Relaxed structures: NbSiC2

In NbSiC2, one Si atom in 8 was replaced by Ga or Bi. All runs used one cell of 32 atoms, in which the atoms and the lattice relaxed.

Ga substituting for Si in NbSiC2 (P63mc), 1 in 8, relaxed in PBE (VASP) (doubtful):
{"group": "P3m1", "cell": {"a": 6.469, "c": 11.078}, "sites": [["C", "1a", 0, 0, 0.0114], ["C", "1a", 0, 0, 0.499], ["C", "1b", "1/3", "2/3", 0.7398], ["C", "1c", "2/3", "1/3", 0.2382], ["C", "3d", 0.0011, 0.5005, 0.0129], ["C", "3d", 0.1666, 0.3333, 0.2374], ["C", "3d", 0.3499, 0.1749, 0.7436], ["C", "3d", 0.5009, 0.0019, 0.5152], ["Ga", "1a", 0, 0, 0.693], ["Nb", "1b", "1/3", "2/3", 0.9342], ["Nb", "1c", "2/3", "1/3", 0.4358], ["Nb", "3d", 0.1689, 0.3377, 0.4341], ["Nb", "3d", 0.3357, 0.1679, 0.9336], ["Si", "1a", 0, 0, 0.1869], ["Si", "3d", 0.0001, 0.5, 0.1887], ["Si", "3d", 0.5018, 0.0035, 0.6911]]}

Bi substituting for Si in NbSiC2 (P63mc), 1 in 8, relaxed in PBE (VASP):
{"group": "P3m1", "cell": {"a": 6.489, "c": 11.328}, "sites": [["Bi", "1a", 0, 0, 0.6771], ["C", "1a", 0, 0, 0.0215], ["C", "1a", 0, 0, 0.4564], ["C", "1b", "1/3", "2/3", 0.7425], ["C", "1c", "2/3", "1/3", 0.239], ["C", "3d", 0.0009, 0.5005, 0.0144], ["C", "3d", 0.1684, 0.3368, 0.2351], ["C", "3d", 0.372, 0.186, 0.7535], ["C", "3d", 0.5026, 0.0053, 0.5194], ["Nb", "1b", "1/3", "2/3", 0.9368], ["Nb", "1c", "2/3", "1/3", 0.4384], ["Nb", "3d", 0.176, 0.352, 0.4264], ["Nb", "3d", 0.3317, 0.1659, 0.94], ["Si", "1a", 0, 0, 0.1899], ["Si", "3d", 0.5003, 0.0007, 0.1889], ["Si", "3d", 0.501, 0.002, 0.6912]]}
